Relaxed structures: GaIn5P3Sb3

In GaIn5P3Sb3, every P atom was replaced by N or As. Each began in the structure of GaIn5P3Sb3, and the atoms and the lattice relaxed within its symmetry.

GaIn5P3Sb3 (Pmm2), relaxed in PBEsol (VASP):
{"group": "Pmm2", "cell": {"a": 4.325, "b": 13.05, "c": 6.115}, "sites": [["Ga", "1b", 0, 0.5, 0.9767], ["In", "1c", 0.5, 0, 0.5237], ["In", "2g", 0, 0.1522, 0.0232], ["In", "2h", 0.5, 0.3191, 0.4735], ["P", "1a", 0, 0, 0.7584], ["P", "2h", 0.5, 0.1524, 0.2563], ["Sb", "1d", 0.5, 0.5, 0.2227], ["Sb", "2g", 0, 0.3276, 0.7563]]}

GaIn5As3Sb3 (Pmm2), held on the lattice of GaIn5P3Sb3, relaxed in PBEsol (VASP):
{"group": "Pmm2", "cell": {"a": 4.325, "b": 13.053, "c": 6.114}, "sites": [["As", "1a", 0, 0, 0.7583], ["As", "2h", 0.5, 0.1575, 0.2565], ["Ga", "1b", 0, 0.5, 0.9822], ["In", "1c", 0.5, 0, 0.5189], ["In", "2g", 0, 0.1585, 0.0166], ["In", "2h", 0.5, 0.3262, 0.4804], ["Sb", "1d", 0.5, 0.5, 0.2214], ["Sb", "2g", 0, 0.3322, 0.7562]]}

GaIn5As3Sb3 (Pmm2), held on the lattice of GaIn5P3Sb3, relaxed in r2SCAN (VASP):
{"group": "Pmm2", "cell": {"a": 4.347, "b": 13.103, "c": 6.146}, "sites": [["As", "1a", 0, 0, 0.7581], ["As", "2h", 0.5, 0.1575, 0.2564], ["Ga", "1b", 0, 0.5, 0.9826], ["In", "1c", 0.5, 0, 0.5186], ["In", "2g", 0, 0.1584, 0.0166], ["In", "2h", 0.5, 0.3262, 0.4809], ["Sb", "1d", 0.5, 0.5, 0.2209], ["Sb", "2g", 0, 0.3323, 0.756]]}
